Relaxed structures: Sr2Zn6Sn3

One point defect at a time was put into Sr2Zn6Sn3: Zn vacancy (8-fold site); Sn vacancy; Sr-on-Sn antisite. The perfect cell has 33 atoms. Its lattice was held, and the atoms relaxed.

Sr2Zn6Sn3 (P31m), relaxed in PBEsol:
{"group": "P31m", "cell": {"a": 7.995, "c": 4.423}, "sites": [["Sn", "3c", 0, 0.3675, 0.5004], ["Sr", "2b", "1/3", "2/3", 0.9989], ["Zn", "3c", 0, 0.1796, 0.0006], ["Zn", "3c", 0, 0.7083, 0.4997]]}

A neutral Zn vacancy (8-fold site) in Sr2Zn6Sn3 (P31m), 33-atom cell, relaxed in PBEsol:
32
Lattice="7.9951 0 4.4229 -3.9976 6.924 4.4229 -3.9976 -6.924 4.4229" pbc="T T T"
Sn -1.463 -2.321 1.768
Sn 2.648 0 1.791
Sn -1.463 2.321 1.768
Zn -0.794 -1.242 4.216
Zn 1.353 0 4.221
Zn -0.794 1.242 4.216
Zn -3.455 -5.621 4.321
Zn -3.455 5.621 4.321
Sr -0.042 -4.42 4.409
Sr 3.729 -2.283 4.418
Sr -3.974 -2.181 4.424
Sr -3.974 2.181 4.424
Sr 3.729 2.283 4.418
Sr -0.042 4.42 4.409
Sn -1.482 -2.396 6.578
Sn 2.717 0 6.589
Sn -1.482 2.396 6.578
Zn -2.845 -4.764 6.804
Zn -2.845 4.764 6.804
Zn 5.44 0 6.912
Sn 2.525 -4.598 6.972
Sn -5.382 0 6.998
Sn 2.525 4.598 6.972
Zn 1.17 -2.164 7.11
Zn 1.17 2.164 7.11
Zn -2.576 0 7.309
Zn -0.763 -1.275 8.956
Zn 1.389 0 8.972
Zn -0.763 1.275 8.956
Zn -2.589 0 10.525
Zn 1.181 -2.212 10.668
Zn 1.181 2.212 10.668

A neutral Sn vacancy in Sr2Zn6Sn3 (P31m), 33-atom cell, relaxed in PBEsol:
32
Lattice="7.9951 0 4.4229 -3.9976 6.924 4.4229 -3.9976 -6.924 4.4229" pbc="T T T"
Zn 2.534 0 1.629
Sn -1.492 -2.328 1.732
Sn -1.492 2.328 1.732
Zn 1.329 0 3.947
Zn -0.831 -1.234 4.174
Zn -0.831 1.234 4.174
Zn -3.36 -5.569 4.274
Sr 3.679 -2.257 4.345
Sr 3.679 2.257 4.345
Zn -3.36 5.569 4.274
Sr -0.087 -4.426 4.388
Sr -0.087 4.426 4.388
Sn -1.538 -2.4 6.532
Sn 2.589 0 6.477
Sn -1.538 2.4 6.532
Zn -2.833 -4.839 6.696
Zn -2.833 4.839 6.696
Zn 5.349 0 6.753
Sn -5.415 0 6.944
Sn 2.495 -4.673 6.963
Sn 2.495 4.673 6.963
Zn 1.13 -2.206 7.07
Zn 1.13 2.206 7.07
Zn -2.622 0 7.295
Sr 3.967 -2.172 8.782
Sr 3.967 2.172 8.782
Zn -0.84 -1.269 8.912
Zn 1.322 0 8.904
Zn -0.84 1.269 8.912
Zn -2.835 0 10.456
Zn 1.117 -2.206 10.552
Zn 1.117 2.206 10.552

A neutral Sr-on-Sn antisite in Sr2Zn6Sn3 (P31m), 33-atom cell, relaxed in PBEsol:
33
Lattice="7.9951 0 4.4229 -3.9976 6.924 4.4229 -3.9976 -6.924 4.4229" pbc="T T T"
Sn -1.619 -2.44 2.202
Sn -1.619 2.44 2.202
Zn 1.531 0 3.753
Sr -0.115 -4.382 4.241
Sr -0.115 4.382 4.241
Zn -0.554 -1.23 4.37
Zn -0.554 1.23 4.37
Sr 3.672 -2.449 4.545
Sr 3.672 2.449 4.545
Zn 5.331 0 6.292
Sn 2.597 0 6.367
Zn -2.772 -4.948 6.538
Sn -1.556 -2.474 6.518
Sn -1.556 2.474 6.518
Zn -2.772 4.948 6.538
Sn 2.291 -4.405 6.788
Sn -5.286 0 6.826
Sn 2.291 4.405 6.788
Zn 1.036 -2.025 7.137
Zn -2.534 0 7.071
Zn 1.036 2.025 7.137
Sr 3.884 -2.197 8.833
Sr 3.884 2.197 8.833
Zn 3.34 -5.653 8.944
Zn -0.965 -1.267 8.905
Zn 1.292 0 8.867
Zn -0.965 1.267 8.905
Zn 3.34 5.653 8.944
Zn -6.469 0 9.353
Zn 1.094 -2.17 10.64
Zn 1.094 2.17 10.64
Sr -3.696 0 10.923
Zn -0.243 0 11.22
